Crystal record: Sr2RhFeGe2 (P-4m2)

Sr2RhFeGe2 was derived from Sr2RhCoSi2 (P-4m2) by replacing Co by Fe, then replacing Si by Ge.

PBEsol: plane-wave DFT (VASP), gave the structure
SevenNet-0: machine-learned potential, relaxed for itself
GAM: plane-wave DFT (VASP), relaxed for itself

Computing times, on virtual CPUs of a shared Intel Xeon server
Method | k-points | One run
PBEsol (VASP) | 9×9×4 | not given
GAM (VASP) | 9×9×4 | not given
r2SCAN (GPAW) | 9×9×4 | 2.1 min on 6 CPUs
SevenNet-0 | n/a | under 1 s on 1 CPU
PBEsol+DMFT (w2dynamics) | 8×8×4 | not given
One run is the wall time to compute the 6-atom cell from scratch, at fixed geometry with those k-points, plus any analysis of its bands, orbitals and charges, which differs between methods. DMFT's k-points and times are for primitive cells, which can have fewer atoms, and one run covers its bands and all the iterations of its loop.

The properties listed below are for a state with no moment on Fe. GAM is a nonseparable gradient functional of the Minnesota family, made for molecules, including those with transition metals. The density of states is a broadened average over interpolated bands, and can be 20% or more from the value at the Fermi level itself.

data_Sr2RhFeGe2
_symmetry_space_group_name_H-M 'P-4m2'
_symmetry_Int_Tables_number 115
_cell_length_a 4.174
_cell_length_b 4.174
_cell_length_c 7.692
_cell_angle_alpha 90
_cell_angle_beta 90
_cell_angle_gamma 90
loop_
_atom_site_label
_atom_site_fract_x
_atom_site_fract_y
_atom_site_fract_z
Ge1 0.5 0 0.1596
Fe1 0 0 0
Sr1 0 0.5 0.312
Rh1 0.5 0.5 0

At 0 K, SevenNet-0 finds no imaginary vibration in a supercell of 24 atoms.

Property | PBEsol | SevenNet-0 | GAM
Formation energy (eV/atom) | −0.492 | −0.539 | −0.105
Volume per atom (Å³) | 22.34 | 22.75 | 24.61
Bulk modulus (GPa) | n/a | 39 | n/a
Density of states at E_F (states/eV per atom) | 0.70 | n/a | 0.78

It has no band gap in PBEsol. Dynamical mean-field theory (PBEsol+DMFT in w2dynamics; U = 6.6 eV and J = 0.82 eV on Fe d; U = 4.5 eV and J = 0.67 eV on Rh d) describes the paramagnet at 600 K. Such results depend on U and J. The paramagnet is a Fermi liquid. It has a mass enhancement of 1.3 and no large unscreened d moment.